InLaNb2O7 (I-4m2)

This crystal was modelled from LiLaNb2O7 (I-4m2) by replacing Li by In.

How was it computed?
PBEsol: plane-wave DFT, gave the structure
HSEsol: hybrid DFT, at the PBEsol geometry
SevenNet-l3i5: machine-learned potential, relaxed for itself
r2SCAN: meta-GGA DFT, relaxed for itself

Computing times, on virtual CPUs of a shared Intel Xeon (Granite Rapids) server
Method | k-points | One run
PBEsol | 8×8×8 | 3.3 min on 1 CPU
r2SCAN | 8×8×8 | 74 s on 1 CPU
HSEsol | 4×4×4 | 3.5 min on 2 CPUs
SevenNet-l3i5 | n/a | under 1 s on 1 CPU
One run is the wall time to compute the 11-atom cell from scratch, at fixed geometry with those k-points, plus any analysis of its bands, orbitals and charges, which differs between methods.

A machine-learned potential finds that this structure, once disturbed, distorts and gains at least 29 meV per atom.

Where are the atoms?
The crystal is tetragonal, I-4m2 (No. 119), with a = 3.885 Å, c = 23.092 Å. Its sites are In 2d (1/2, 0, 1/4); O 4f (1/2, 0, 0.0784), 2b (0, 0, 1/2), 4e (0, 0, 0.3259), 4f (0, 1/2, 0.0783); Nb 4e (0, 0, 0.4034); La 2a (0, 0, 0). Nb has 6 O at 1.79 to 2.23 Å; In has 4 O at 2.62 Å.

What is known of its stability?
At 0 K, SevenNet-l3i5 finds it unstable, with imaginary vibration at the zone centre (down to 52i cm⁻¹).

What does the calculation predict?
Band gap (eV): PBEsol gives 0.22, HSEsol gives 0.89, r2SCAN gives 0.62
Formation energy (eV/atom): PBEsol gives −2.654, SevenNet-l3i5 gives −2.538, r2SCAN gives −2.836
Volume per atom (Å³): PBEsol gives 15.84, SevenNet-l3i5 gives 16.68, r2SCAN gives 16.09
Harmonic-mean electron mass (m_e): r2SCAN gives 0.546
Harmonic-mean hole mass (m_e): r2SCAN gives 1.62